Relaxed structures: In6AlN3As4

In In6AlN3As4, every In atom was replaced by Ga or Sb. Each began in the structure of In6AlN3As4, and the atoms and the lattice relaxed within its symmetry.

In6AlN3As4 (R3m), unstable to distortion according to a learned potential, relaxed in PBEsol (VASP):
{"group": "R3m", "cell": {"a": 3.527, "c": 67.691}, "sites": [["Al", "3a", 0, 0, 0.0689], ["As", "3a", 0, 0, 0.0055], ["As", "3a", 0, 0, 0.1331], ["As", "3a", 0, 0, 0.5768], ["As", "3a", 0, 0, 0.8549], ["In", "3a", 0, 0, 0.2162], ["In", "3a", 0, 0, 0.3669], ["In", "3a", 0, 0, 0.4936], ["In", "3a", 0, 0, 0.6441], ["In", "3a", 0, 0, 0.7708], ["In", "3a", 0, 0, 0.9392], ["N", "3a", 0, 0, 0.2914], ["N", "3a", 0, 0, 0.4178], ["N", "3a", 0, 0, 0.7206]]}

Ga6AlN3As4 (R3m), unstable to distortion according to a learned potential, relaxed in PBEsol (VASP):
{"group": "R3m", "cell": {"a": 3.063, "c": 81.933}, "sites": [["Al", "3a", 0, 0, 0.9309], ["As", "3a", 0, 0, 0.1479], ["As", "3a", 0, 0, 0.4265], ["As", "3a", 0, 0, 0.8772], ["As", "3a", 0, 0, 0.9837], ["Ga", "3a", 0, 0, 0.0649], ["Ga", "3a", 0, 0, 0.2352], ["Ga", "3a", 0, 0, 0.3573], ["Ga", "3a", 0, 0, 0.5098], ["Ga", "3a", 0, 0, 0.6266], ["Ga", "3a", 0, 0, 0.7873], ["N", "3a", 0, 0, 0.2777], ["N", "3a", 0, 0, 0.5836], ["N", "3a", 0, 0, 0.6915]]}

Ga6AlN3As4 (R3m), held on the lattice of In6AlN3As4, relaxed in PBEsol (VASP):
{"group": "R3m", "cell": {"a": 3.527, "c": 67.69}, "sites": [["Al", "3a", 0, 0, 0.0629], ["As", "3a", 0, 0, 0.1448], ["As", "3a", 0, 0, 0.5761], ["As", "3a", 0, 0, 0.8606], ["As", "3a", 0, 0, 0.9948], ["Ga", "3a", 0, 0, 0.2191], ["Ga", "3a", 0, 0, 0.3536], ["Ga", "3a", 0, 0, 0.5009], ["Ga", "3a", 0, 0, 0.6361], ["Ga", "3a", 0, 0, 0.7646], ["Ga", "3a", 0, 0, 0.9359], ["N", "3a", 0, 0, 0.2851], ["N", "3a", 0, 0, 0.4337], ["N", "3a", 0, 0, 0.7318]]}
